Crystal record: Sr2FeMnO6 (Fm-3m)

Sr2FeMnO6 was modelled from Sr2FeCoO6 (R-3m) by replacing Co by Mn.

Method
Structure relaxed by PBEsol in the program Quantum ESPRESSO. Relaxed separately: the machine-learned potential PET-OMat-S.

Computing times, on virtual CPUs of a shared server
Method | k-points | One run
PBEsol (Quantum ESPRESSO) | 7×7×7 | 2.4 min on 8 CPUs
PET-OMat-S | n/a | 1.4 s on 1 CPU
One run is the wall time to compute the 10-atom cell from scratch, at fixed geometry with those k-points, plus any analysis of its bands, orbitals and charges, which differs between methods.

The density of states is a broadened average over interpolated bands, and can be 20% or more from the value at the Fermi level itself. PBEsol often misses the gap of magnetic compounds like this one. The formation energy's elemental references include antiferromagnetic fcc Mn. Bulk Sr2FeMnO6 was computed with parallel spins. At its relaxed geometry under PBEsol, one antiparallel start ends about 50 meV per magnetic atom higher, and no other order was tried.

Structure
data_Sr2FeMnO6
_symmetry_space_group_name_H-M 'Fm-3m'
_symmetry_Int_Tables_number 225
_cell_length_a 7.595
_cell_length_b 7.595
_cell_length_c 7.595
_cell_angle_alpha 90
_cell_angle_beta 90
_cell_angle_gamma 90
loop_
_atom_site_label
_atom_site_fract_x
_atom_site_fract_y
_atom_site_fract_z
O1 0 0 0.2493
Fe1 0 0 0
Mn1 0 0 0.5
Sr1 0.25 0.25 0.25

Properties
Property | PBEsol | PET-OMat-S
Formation energy (eV/atom) | −2.225 | n/a
Spin moment per atom (μB) | 0.68 | n/a
Volume per atom (Å³) | 10.95 | 11.91
Bulk modulus (GPa) | n/a | 123
Density of states at E_F (states/eV per atom) | 0.31 | n/a

It has no band gap in PBEsol, and the states at the Fermi level are mainly O p, Mn d and Fe d.

Stability
At 0 K, PET-OMat-S finds it unstable, with imaginary vibration at the zone centre (down to 28i cm⁻¹).